Zn2SbI (P-6m2)

This crystal was built from Zn2AsI (P-6m2; itself made from MnTe by substitution) by replacing As by Sb.

Structure relaxed by PBEsol in our DFT code. Relaxed separately: the machine-learned potential PET-OMAD-S.

Computing times, on virtual CPUs of a shared Intel Xeon (Granite Rapids) server
Method | k-points | One run
PBEsol (our DFT code) | 12×12×6 | 57 s on 1 CPU
r2SCAN+SOC (our DFT code) | 12×12×6 | 11 min on 1 CPU
PET-OMAD-S | n/a | under 1 s on 1 CPU
One run is the wall time to compute the 4-atom cell from scratch, at fixed geometry with those k-points, plus any analysis of its bands, orbitals and charges, which differs between methods.

A machine-learned potential finds that this structure, once disturbed, distorts and gains at least 114 meV per atom. The density of states is a broadened average over interpolated bands, and can be 20% or more from the value at the Fermi level itself. The formation energy's elemental references include the I2 molecule. The Fermi velocity is from interpolated bands, which at times puts it 10 to 20% too low.

Hexagonal, P-6m2 (No. 187), with a = 4.057 Å, c = 6.850 Å
Zn 2i (2/3, 1/3, 0.293)
Sb 1d (1/3, 2/3, 1/2)
I 1a (0, 0, 0)

Property | PBEsol | PET-OMAD-S
Formation energy (eV/atom) | −0.065 | −0.078
Volume per atom (Å³) | 24.41 | 24.47
Density of states at E_F (states/eV per atom) | 0.31 | n/a
Highest phonon at Γ (cm⁻¹) | 142 | 153
Mean Fermi velocity (10⁵ m/s) | 6.9 | n/a

It has no band gap in PBEsol, and the states at the Fermi level are mainly Sb p and Zn s. Local-orbital revPBE in the program SIESTA disagrees on the volume per atom, giving 27.44 Å³.

At 0 K, PBEsol finds a vibration that is very soft or unstable.